Ga7AlTe8 (P3m1)

Ga7AlTe8 was derived from Ga7AlSe8 (P3m1; itself made from GaSe by substitution) by replacing Se by Te.

How was it computed?
r2SCAN+D3(BJ): meta-GGA DFT (our DFT code), gave the structure
HSE06+D3(BJ): hybrid DFT (our DFT code), relaxed for itself
rVV10: plane-wave DFT (our DFT code), relaxed for itself

Computing times, on virtual CPUs of a shared AMD EPYC server
Method | k-points | One run
r2SCAN+D3(BJ) (our DFT code) | 8×8×1 | 1.7 min on 1 CPU
rVV10 (our DFT code) | 8×8×1 | 54 s on 1 CPU
rSCAN (VASP) | 8×8×1 | not given
HSE06+D3(BJ) (our DFT code) | 4×4×1 | 1.7 min on 2 CPUs
One run is the wall time to compute the 16-atom cell from scratch, at fixed geometry with those k-points, plus any analysis of its bands, orbitals and charges, which differs between methods. Semilocal runs correct the energies, forces and stresses of HSE06+D3(BJ) (our DFT code) for a coarse k-mesh, and a single run's time leaves them out.

Spin-orbit coupling is left out of the properties listed below, though the crystal holds Te. HSE06+D3(BJ) (our DFT code): In tests on layered crystals, this functional made a layer's own lattice about 1% too small, and put the layers about 3% too close. The HSE06+D3(BJ) k-mesh is coarse, which can put its gap about 0.05 eV off.

Where are the atoms?
The crystal is trigonal (P3m1). Its primitive cell in POSCAR format:
Ga7AlTe8
1.0
4.0706 0 0
-2.0353 3.5253 0
0 0 34.0344
Al Ga Te
1 7 8
Direct
0.3333 0.6667 0.2147
0 0 0.5373
0.6667 0.3333 0.7149
0 0 0.0359
0.3333 0.6667 0.2874
0.6667 0.3333 0.7862
0 0 0.9647
0 0 0.4661
0 0 0.6782
0.6667 0.3333 0.9279
0.6667 0.3333 0.0728
0 0 0.3246
0 0 0.1778
0.3333 0.6667 0.5742
0 0 0.8231
0.3333 0.6667 0.4292

What is known of its stability?
At 0 K, rVV10 finds no imaginary vibration at the zone centre.

What does the calculation predict?
Band gap (eV): r2SCAN+D3(BJ) gives 0.64, HSE06+D3(BJ) gives 0.67, rVV10 gives 0.03
Formation energy (eV/atom): r2SCAN+D3(BJ) gives −0.422, HSE06+D3(BJ) gives −0.396, rVV10 gives −0.339
Volume per atom (Å³): r2SCAN+D3(BJ) gives 30.52, HSE06+D3(BJ) gives 28.84, rVV10 gives 31.67
Bulk modulus (GPa): r2SCAN+D3(BJ) gives 25, rVV10 gives 26

In r2SCAN+D3(BJ) the gap is indirect; the valence edge is mainly Te p; the conduction edge is mainly Ga s and Te p. VdW-DF2 in the program VASP disagrees on the volume per atom, giving 35.05 Å³.